Relaxed structures from a DFT study of β-Ga2O3 (C2/m) with B on 4.17% of the Ga sites (1.6×10²¹ cm⁻³); periodic array of neutral dopants, site beside 4 O, at the undoped r2SCAN lattice

They can include metastable forms, forms that only their symmetry keeps from distorting, and reference structures, such as a clean host or a free molecule. Many lattices were held, and may come from another functional.

A doped cell (1 B, 23 Ga and 36 O atoms), relaxed in r2SCAN on the undoped crystal's lattice:
60
Lattice="4.7396 4.5596 5.6432 -4.7396 4.5596 -5.6432 -7.5168 4.5596 5.6385" pbc="T T T"
Ga -4.053 4.654 -3.991
O -3.592 4.557 -2.218
Ga -6.828 7.599 -1.675
O -5.853 6.072 -1.371
Ga -3.927 6.098 -1.132
O -2.043 3.04 -0.363
O -2.027 6.081 -0.383
O -8.163 7.599 -0.354
O -4.083 4.561 0.347
O -4.072 7.599 0.286
O -10.226 9.121 0.354
Ga -2.17 1.562 1.037
Ga -2.17 4.518 1.037
Ga -2.155 7.599 1.011
Ga -8.326 6.087 1.051
Ga -8.326 9.111 1.051
O -0.163 1.777 1.427
O -0.163 4.302 1.427
O -6.408 6.085 1.373
O -0.249 7.599 1.359
O -6.408 9.114 1.373
B 0.64 3.04 1.688
Ga -5.425 4.546 1.654
Ga 0.686 5.985 1.652
Ga -5.401 7.599 1.659
O -2.605 3.04 2.207
O -2.472 6.061 2.176
O -8.674 7.599 2.214
O -2.472 9.138 2.176
O -8.677 10.608 2.218
O 1.065 3.04 3.157
O -4.956 4.574 3.439
O 1.147 6.082 3.426
O -4.956 10.624 3.439
O -4.98 7.599 3.478
Ga -2.124 6.083 3.993
Ga -8.207 7.599 3.989
Ga -2.124 9.116 3.993
Ga -8.193 10.641 3.971
O -1.113 4.567 4.273
O -7.228 6.079 4.295
O -1.124 7.599 4.275
O -7.228 9.12 4.295
O -7.207 12.159 4.258
Ga 0.812 4.541 4.512
Ga -5.349 6.076 4.649
Ga 0.786 7.599 4.6
Ga -5.349 9.123 4.649
Ga -5.302 12.159 4.586
O 2.712 4.558 5.261
O -3.47 6.109 5.303
O -3.47 9.09 5.303
O 0.657 6.078 5.99
O -5.486 10.638 5.997
O -5.667 7.599 6.247
Ga -3.696 7.599 6.748
O -1.718 7.599 7.028
Ga -0.685 6.093 7.298
O -3.937 9.151 7.861
Ga -3.453 9.117 9.614

A doped cell (1 B, 23 Ga and 36 O atoms), relaxed in r2SCAN on the undoped crystal's lattice:
60
Lattice="4.7396 4.5596 5.6432 -4.7396 4.5596 -5.6432 -7.5168 4.5596 5.6385" pbc="T T T"
Ga -4.028 4.664 -3.978
O -3.592 4.575 -2.201
Ga -6.87 7.599 -1.644
O -5.841 6.095 -1.375
Ga -3.94 6.072 -1.053
O -2.051 3.039 -0.353
O -2.02 6.074 -0.386
O -8.19 7.598 -0.342
O -4.053 7.599 0.287
O -4.101 4.564 0.359
O -10.237 9.133 0.356
Ga -2.214 1.557 1.036
Ga -2.213 4.52 1.035
Ga -8.334 6.081 1.043
Ga -2.123 7.599 1.009
Ga -8.335 9.115 1.043
O -6.416 6.089 1.366
O -0.224 7.599 1.375
O -6.417 9.108 1.366
O -0.2 1.807 1.502
O -0.2 4.272 1.502
Ga -5.402 7.599 1.626
Ga -5.453 4.551 1.674
Ga 0.712 5.976 1.665
B 0.284 3.04 2.019
O -2.611 3.039 2.219
O -2.438 6.057 2.162
O -8.686 7.598 2.22
O -2.438 9.14 2.163
O -8.696 10.624 2.199
O 0.972 3.04 3.231
O -4.968 4.57 3.446
O 1.147 6.063 3.442
O -4.866 7.599 3.368
O -4.968 10.627 3.444
Ga -8.188 10.631 3.946
Ga -2.089 6.072 3.976
Ga -8.194 7.6 3.994
Ga -2.088 9.126 3.976
O -1.102 4.544 4.268
O -7.221 6.08 4.3
O -1.101 7.599 4.256
O -7.221 9.12 4.299
O -7.224 12.159 4.258
Ga 0.8 4.565 4.591
Ga -5.297 6.129 4.623
Ga 0.792 7.599 4.585
Ga -5.297 9.07 4.622
Ga -5.329 12.157 4.603
O 2.72 4.564 5.258
O -3.393 6.028 5.279
O -3.393 9.17 5.279
O -5.426 7.599 5.906
O 0.638 6.073 6.002
O -5.497 10.625 5.999
Ga -3.676 7.599 6.679
O -1.721 7.599 7.013
Ga -0.715 6.087 7.316
O -3.957 9.133 7.842
Ga -3.448 9.128 9.59
